Ca2CdIBr5 (Cm)

This crystal was modelled from Ca2CdI6 (C2/m) by replacing 83.3% of the I by Br in an ordered pattern.

How was it computed?
Structure relaxed by r2SCAN+D3(BJ) in our DFT code. Relaxed separately: the hybrid HSE06+D3(BJ) (our DFT code) and rVV10 (our DFT code).

Computing times, on virtual CPUs of a shared AMD EPYC server
Method | k-points | One run
r2SCAN+D3(BJ) (our DFT code) | 6×6×3 | 1.7 min on 1 CPU
rVV10 (our DFT code) | 6×6×3 | 68 s on 1 CPU
GLLB-SC (GPAW) | 6×6×3 | not given
HLE17 (VASP) | 6×6×3 | not given
HSE06+D3(BJ) (our DFT code) | 4×4×2 | 65 s on 2 CPUs
One run is the wall time to compute the 9-atom cell from scratch, at fixed geometry with those k-points, plus any analysis of its bands, orbitals and charges, which differs between methods. Semilocal runs correct the energies, forces and stresses of HSE06+D3(BJ) (our DFT code) for a coarse k-mesh, and a single run's time leaves them out.

Spin-orbit coupling is left out of the properties listed below, though the crystal holds I. The formation energy's elemental references include the Br2 molecule and the I2 molecule. HSE06+D3(BJ) (our DFT code): In tests on layered crystals, this functional made a layer's own lattice about 1% too small, and put the layers about 3% too close. The HSE06+D3(BJ) k-mesh is coarse, which can put its gap about 0.05 eV off.

Where are the atoms?
{"space_group": "Cm (No. 8)", "abc_angstrom": [14.625, 4.185, 9.858], "angles": [90, 103.1, 90], "sites": [["Ca", "2a", 0.6662, 0, 0.3287], ["Ca", "2a", 0.3398, 0, 0.6609], ["Cd", "2a", 0.9976, 0, 0.0031], ["Br", "2a", 0.9797, 0, 0.7099], ["Br", "2a", 0.028, 0, 0.2982], ["Br", "2a", 0.6997, 0, 0.6291], ["Br", "2a", 0.3066, 0, 0.3618], ["Br", "2a", 0.6295, 0, 0.0263], ["I", "2a", 0.3528, 0, 0.9819]]}

What does the calculation predict?
Method | Band gap (eV) | Formation energy (eV/atom) | Volume per atom (Å³) | Bulk modulus (GPa)
r2SCAN+D3(BJ) | 3.24 | −2.022 | 32.65 | n/a
HSE06+D3(BJ) | 3.75 | −1.990 | 31.22 | 19
rVV10 | 2.30 | −1.887 | 32.63 | 18

In r2SCAN+D3(BJ) the gap is indirect; the valence edge is mainly I p.

What is known of its stability?
At 0 K, r2SCAN+D3(BJ) finds no imaginary vibration at the zone centre. Its r2SCAN+D3(BJ) energy of mixing from Ca2CdI6 and Ca2CdBr6 in the C2/m structure is −5 meV/atom.